Computed properties of Al2In2NAsSb2 (Fmm2)

This crystal was modelled from In4PAsSb2 (I-42m; itself made from InP by substitution) by replacing 50% of the In by Al in an ordered pattern, then replacing P by N.

Our DFT code relaxed the cell in r2SCAN, with our DFT code's soft PAW datasets, plane waves to 500 eV, Gaussian smearing of 0.1 eV. A copy was also relaxed with the hybrid HSE06 (our DFT code) and PBEsol (our DFT code).

Computing times, on virtual CPUs of a shared AMD EPYC server
Method | k-points | One run
r2SCAN (our DFT code) | 8×8×8 | 3.1 min on 1 CPU
PBEsol (our DFT code) | 8×8×8 | 1.9 min on 1 CPU
r2SCAN-L (VASP) | 8×8×8 | not given
HSE06 (our DFT code) | 8×8×8 | 1.9 min on 16 CPUs
One run is the wall time to compute the 8-atom cell from scratch, at fixed geometry with those k-points, plus any analysis of its bands, orbitals and charges, which differs between methods.

HSE06 tends to make a metal's bands too wide and its moments too large, so a GGA is often nearer to measurement. The density of states is a broadened average over interpolated bands, and can be 20% or more from the value at the Fermi level itself.

The crystal is orthorhombic (Fmm2). Its primitive cell in extended XYZ format, in Å:
8
Lattice="-4.0781 -5.7382 0 4.0781 -5.7382 0 0 5.7382 4.1774" pbc="T T T"
N 0 -0.164 0
As 0 -5.91 0
Al -2.448 -6.902 0
Al 2.448 -6.902 0
In 0 -4.562 2.348
In 0 1.176 1.83
Sb -2.039 -2.713 2.089
Sb 2.039 -2.713 2.089

Property | Method and value
Formation energy (eV/atom) | r2SCAN gives −0.256, HSE06 gives −0.212, PBEsol gives −0.130
Volume per atom (Å³) | r2SCAN gives 24.44, HSE06 gives 24.29, PBEsol gives 24.15
Bulk modulus (GPa) | PBEsol gives 66
Density of states at E_F (states/eV per atom) | r2SCAN gives 0.07, HSE06 gives 0.03, PBEsol gives 0.11
Shear modulus (GPa) | PBEsol gives 25
Debye temperature from elasticity (K) | PBEsol gives 251

It has no band gap in r2SCAN. It has none in HSE06 either.

At 0 K, r2SCAN finds no imaginary vibration at the zone centre.